Relaxed structures: Sr2AuBi

Films of Sr2AuBi with (110) faces were cut to different thicknesses. Each has the bulk's composition, and bare surfaces. The in-plane lattice was held at the bulk's, and all atoms relaxed.

The (110) surface of Sr2AuBi (Fm-3m), 5.6 Å film, relaxed in HSE06:
8
Lattice="5.649 0 0 0 7.9889 0 0 0 15.7761" pbc="T T F"
Bi 2.825 0 6.405
Sr 0 1.967 6.563
Sr 0 6.022 6.563
Au 2.825 3.994 6.715
Au 0 0 9.061
Sr 2.825 2.028 9.213
Sr 2.825 5.961 9.213
Bi 0 3.994 9.371

The (110) surface of Sr2AuBi (Fm-3m), 5.6 Å film, relaxed in PBEsol:
8
Lattice="5.5521 0 0 0 7.8519 0 0 0 15.7761" pbc="T T F"
Bi 2.776 0 6.405
Sr 0 1.967 6.558
Sr 0 5.885 6.558
Au 2.776 3.926 6.838
Au 0 0 8.938
Sr 2.776 1.959 9.218
Sr 2.776 5.893 9.218
Bi 0 3.926 9.371

The (110) surface of Sr2AuBi (Fm-3m), 5.6 Å film, relaxed in r2SCAN:
8
Lattice="5.6339 0 0 0 7.9675 0 0 0 15.7761" pbc="T T F"
Bi 2.817 0 6.381
Sr 0 1.977 6.562
Sr 0 5.991 6.562
Au 2.817 3.984 6.773
Au 0 0 9.003
Sr 2.817 2.007 9.214
Sr 2.817 5.96 9.214
Bi 0 3.984 9.395

The (110) surface of Sr2AuBi (Fm-3m), 8.3 Å film, relaxed in HSE06:
12
Lattice="5.649 0 0 0 7.9889 0 0 0 18.5521" pbc="T T F"
Bi 2.825 0 6.349
Sr 0 1.949 6.523
Sr 0 6.04 6.523
Au 2.825 3.994 6.727
Au 0 0 9.276
Sr 2.825 1.946 9.276
Bi 0 3.994 9.276
Sr 2.825 6.043 9.276
Au 2.825 3.994 11.825
Sr 0 1.949 12.029
Sr 0 6.04 12.029
Bi 2.825 0 12.204

The (110) surface of Sr2AuBi (Fm-3m), 8.3 Å film, relaxed in PBEsol:
12
Lattice="5.5521 0 0 0 7.8519 0 0 0 18.5521" pbc="T T F"
Bi 2.776 0 6.365
Sr 0 1.935 6.553
Sr 0 5.917 6.553
Au 2.776 3.926 6.85
Au 0 0 9.276
Sr 2.776 1.891 9.276
Bi 0 3.926 9.276
Sr 2.776 5.961 9.276
Au 2.776 3.926 11.702
Sr 0 1.935 11.999
Sr 0 5.917 11.999
Bi 2.776 0 12.188

The (110) surface of Sr2AuBi (Fm-3m), 8.3 Å film, relaxed in r2SCAN:
12
Lattice="5.6339 0 0 0 7.9675 0 0 0 18.5521" pbc="T T F"
Bi 2.817 0 6.337
Sr 0 1.951 6.528
Sr 0 6.016 6.528
Au 2.817 3.984 6.78
Au 0 0 9.276
Sr 2.817 1.933 9.276
Bi 0 3.984 9.276
Sr 2.817 6.034 9.276
Au 2.817 3.984 11.772
Sr 0 1.951 12.024
Sr 0 6.016 12.024
Bi 2.817 0 12.215

The (110) surface of Sr2AuBi (Fm-3m), 11.1 Å film, relaxed in HSE06:
16
Lattice="5.649 0 0 0 7.9889 0 0 0 21.3282" pbc="T T F"
Bi 2.825 0 6.344
Sr 0 1.946 6.493
Sr 0 6.042 6.493
Au 2.825 3.994 6.687
Au 0 0 9.185
Sr 2.825 1.972 9.236
Bi 0 3.994 9.236
Sr 2.825 6.017 9.236
Bi 2.825 0 12.093
Sr 0 2.022 12.092
Au 2.825 3.994 12.143
Sr 0 5.966 12.092
Au 0 0 14.641
Sr 2.825 2.048 14.835
Sr 2.825 5.941 14.835
Bi 0 3.994 14.984

The (110) surface of Sr2AuBi (Fm-3m), 11.1 Å film, relaxed in PBEsol:
16
Lattice="5.5521 0 0 0 7.8519 0 0 0 21.3282" pbc="T T F"
Bi 2.776 0 6.395
Sr 0 1.934 6.538
Sr 0 5.918 6.538
Au 2.776 3.926 6.835
Au 0 0 9.175
Bi 0 3.926 9.249
Sr 2.776 1.927 9.27
Sr 2.776 5.925 9.27
Bi 2.776 0 12.08
Sr 0 1.999 12.058
Sr 0 5.853 12.058
Au 2.776 3.926 12.153
Au 0 0 14.493
Sr 2.776 1.992 14.79
Sr 2.776 5.86 14.79
Bi 0 3.926 14.933

The (110) surface of Sr2AuBi (Fm-3m), 11.1 Å film, relaxed in r2SCAN:
16
Lattice="5.6339 0 0 0 7.9675 0 0 0 21.3282" pbc="T T F"
Bi 2.817 0 6.327
Sr 0 1.949 6.502
Sr 0 6.019 6.502
Au 2.817 3.984 6.74
Au 0 0 9.169
Sr 2.817 1.962 9.236
Bi 0 3.984 9.247
Sr 2.817 6.006 9.236
Bi 2.817 0 12.081
Sr 0 2.022 12.092
Sr 0 5.945 12.092
Au 2.817 3.984 12.159
Au 0 0 14.588
Sr 2.817 2.035 14.826
Sr 2.817 5.932 14.826
Bi 0 3.984 15.001

The (110) surface of Sr2AuBi (Fm-3m), 13.9 Å film, relaxed in HSE06:
20
Lattice="5.649 0 0 0 7.9889 0 0 0 24.1043" pbc="T T F"
Bi 2.825 0 6.315
Sr 0 1.948 6.467
Sr 0 6.041 6.467
Au 2.825 3.994 6.649
Au 0 0 9.164
Sr 2.825 1.975 9.209
Bi 0 3.994 9.219
Sr 2.825 6.014 9.209
Bi 2.825 0 12.052
Sr 0 2.002 12.052
Au 2.825 3.994 12.052
Sr 0 5.987 12.052
Au 0 0 14.941
Sr 2.825 1.975 14.896
Bi 0 3.994 14.885
Sr 2.825 6.014 14.896
Au 2.825 3.994 17.455
Sr 0 1.948 17.638
Sr 0 6.041 17.638
Bi 2.825 0 17.789

The (110) surface of Sr2AuBi (Fm-3m), 13.9 Å film, relaxed in PBEsol:
20
Lattice="5.5521 0 0 0 7.8519 0 0 0 24.1043" pbc="T T F"
Bi 2.776 0 6.385
Sr 0 1.937 6.54
Sr 0 5.915 6.54
Au 2.776 3.926 6.818
Au 0 0 9.183
Sr 2.776 1.931 9.26
Bi 0 3.926 9.267
Sr 2.776 5.921 9.26
Bi 2.776 0 12.052
Sr 0 1.968 12.052
Au 2.776 3.926 12.052
Sr 0 5.884 12.052
Sr 2.776 1.931 14.844
Bi 0 3.926 14.837
Sr 2.776 5.921 14.844
Au 0 0 14.921
Au 2.776 3.926 17.286
Sr 0 1.937 17.564
Sr 0 5.915 17.564
Bi 2.776 0 17.719

The (110) surface of Sr2AuBi (Fm-3m), 13.9 Å film, relaxed in r2SCAN:
20
Lattice="5.6339 0 0 0 7.9675 0 0 0 24.1043" pbc="T T F"
Bi 2.817 0 6.306
Sr 0 1.951 6.48
Sr 0 6.017 6.48
Au 2.817 3.984 6.709
Au 0 0 9.154
Sr 2.817 1.965 9.215
Bi 0 3.984 9.232
Sr 2.817 6.002 9.215
Bi 2.817 0 12.052
Sr 0 1.997 12.052
Au 2.817 3.984 12.052
Sr 0 5.97 12.052
Au 0 0 14.95
Sr 2.817 1.965 14.889
Bi 0 3.984 14.872
Sr 2.817 6.002 14.889
Au 2.817 3.984 17.395
Sr 0 1.951 17.624
Sr 0 6.017 17.624
Bi 2.817 0 17.798
